Relaxed structures: Mo5RuPtAl

In Mo5RuPtAl, every Pt atom was replaced by Cu, Rh or Ag. Each began in the structure of Mo5RuPtAl, and the atoms and the lattice relaxed within its symmetry.

Mo5RuPtAl (Pmm2), relaxed in rev-vdW-DF2 (VASP):
{"group": "Pmm2", "cell": {"a": 4.92, "b": 4.944, "c": 4.973}, "sites": [["Al", "1a", 0, 0, 0.0067], ["Mo", "1c", 0.5, 0, 0.7468], ["Mo", "2f", 0.2457, 0.5, 0.0028], ["Mo", "2g", 0, 0.2453, 0.5067], ["Pt", "1d", 0.5, 0.5, 0.4942], ["Ru", "1c", 0.5, 0, 0.2333]]}

Mo5RuPtAl (Pmm2), relaxed in BEEF-vdW (VASP):
{"group": "Pmm2", "cell": {"a": 4.951, "b": 4.976, "c": 5.003}, "sites": [["Al", "1a", 0, 0, 0.0064], ["Mo", "1c", 0.5, 0, 0.7476], ["Mo", "2f", 0.2448, 0.5, 0.0026], ["Mo", "2g", 0, 0.2445, 0.5068], ["Pt", "1d", 0.5, 0.5, 0.4945], ["Ru", "1c", 0.5, 0, 0.2329]]}

Mo5RuPtAl (Pmm2), relaxed in HISS (our DFT code):
{"group": "Pmm2", "cell": {"a": 4.883, "b": 4.91, "c": 4.924}, "sites": [["Al", "1a", 0, 0, 0.0085], ["Mo", "1c", 0.5, 0, 0.7471], ["Mo", "2f", 0.2419, 0.5, 0.0042], ["Mo", "2g", 0, 0.2424, 0.5099], ["Pt", "1d", 0.5, 0.5, 0.4901], ["Ru", "1c", 0.5, 0, 0.2261]]}

Mo5RuCuAl (Pmm2), relaxed in r2SCAN (our DFT code):
{"group": "Pmm2", "cell": {"a": 4.863, "b": 4.891, "c": 4.91}, "sites": [["Al", "1a", 0, 0, 0.0075], ["Cu", "1d", 0.5, 0.5, 0.4948], ["Mo", "1c", 0.5, 0, 0.7439], ["Mo", "2f", 0.2501, 0.5, 0.9989], ["Mo", "2g", 0, 0.2506, 0.5052], ["Ru", "1c", 0.5, 0, 0.2458]]}

Mo5RuCuAl (Pmm2), relaxed in HSE06 (our DFT code):
{"group": "Pmm2", "cell": {"a": 4.847, "b": 4.88, "c": 4.878}, "sites": [["Al", "1a", 0, 0, 0.0096], ["Cu", "1d", 0.5, 0.5, 0.4932], ["Mo", "1c", 0.5, 0, 0.7452], ["Mo", "2f", 0.25, 0.5, 0.9966], ["Mo", "2g", 0, 0.2489, 0.5064], ["Ru", "1c", 0.5, 0, 0.2461]]}

Mo5RuCuAl (Pmm2), relaxed in HISS (our DFT code):
{"group": "Pmm2", "cell": {"a": 4.83, "b": 4.868, "c": 4.864}, "sites": [["Al", "1a", 0, 0, 0.0103], ["Cu", "1d", 0.5, 0.5, 0.4925], ["Mo", "1c", 0.5, 0, 0.7455], ["Mo", "2f", 0.2492, 0.5, 0.9958], ["Mo", "2g", 0, 0.247, 0.5071], ["Ru", "1c", 0.5, 0, 0.246]]}

Mo5RuRhAl (Pmm2), relaxed in r2SCAN (our DFT code):
{"group": "Pmm2", "cell": {"a": 4.898, "b": 4.92, "c": 4.954}, "sites": [["Al", "1a", 0, 0, 0.0073], ["Mo", "1c", 0.5, 0, 0.7436], ["Mo", "2f", 0.2464, 0.5, 0.0058], ["Mo", "2g", 0, 0.2461, 0.5076], ["Rh", "1d", 0.5, 0.5, 0.4902], ["Ru", "1c", 0.5, 0, 0.2322]]}

Mo5RuRhAl (Pmm2), relaxed in HSE06 (our DFT code):
{"group": "Pmm2", "cell": {"a": 4.878, "b": 4.895, "c": 4.927}, "sites": [["Al", "1a", 0, 0, 0.0094], ["Mo", "1c", 0.5, 0, 0.7427], ["Mo", "2f", 0.249, 0.5, 0.0064], ["Mo", "2g", 0, 0.2435, 0.5098], ["Rh", "1d", 0.5, 0.5, 0.4867], ["Ru", "1c", 0.5, 0, 0.2288]]}

Mo5RuRhAl (Pmm2), relaxed in HISS (our DFT code):
{"group": "Pmm2", "cell": {"a": 4.862, "b": 4.879, "c": 4.913}, "sites": [["Al", "1a", 0, 0, 0.0098], ["Mo", "1c", 0.5, 0, 0.7431], ["Mo", "2f", 0.2493, 0.5, 0.0062], ["Mo", "2g", 0, 0.2427, 0.5101], ["Rh", "1d", 0.5, 0.5, 0.4856], ["Ru", "1c", 0.5, 0, 0.2288]]}

Mo5RuAgAl (Pmm2), relaxed in rev-vdW-DF2 (VASP):
{"group": "Pmm2", "cell": {"a": 4.935, "b": 4.968, "c": 4.982}, "sites": [["Ag", "1d", 0.5, 0.5, 0.492], ["Al", "1a", 0, 0, 0.0107], ["Mo", "1c", 0.5, 0, 0.7506], ["Mo", "2f", 0.2437, 0.5, 0.996], ["Mo", "2g", 0, 0.244, 0.5085], ["Ru", "1c", 0.5, 0, 0.2378]]}

Mo5RuAgAl (Pmm2), relaxed in BEEF-vdW (VASP):
{"group": "Pmm2", "cell": {"a": 4.969, "b": 5.007, "c": 5.019}, "sites": [["Ag", "1d", 0.5, 0.5, 0.4917], ["Al", "1a", 0, 0, 0.0108], ["Mo", "1c", 0.5, 0, 0.752], ["Mo", "2f", 0.242, 0.5, 0.9953], ["Mo", "2g", 0, 0.2424, 0.509], ["Ru", "1c", 0.5, 0, 0.2371]]}

Mo5RuAgAl (Pmm2), relaxed in HISS (our DFT code):
{"group": "Pmm2", "cell": {"a": 4.902, "b": 4.949, "c": 4.936}, "sites": [["Ag", "1d", 0.5, 0.5, 0.4881], ["Al", "1a", 0, 0, 0.0139], ["Mo", "1c", 0.5, 0, 0.757], ["Mo", "2f", 0.2363, 0.5, 0.9916], ["Mo", "2g", 0, 0.2382, 0.5122], ["Ru", "1c", 0.5, 0, 0.2334]]}
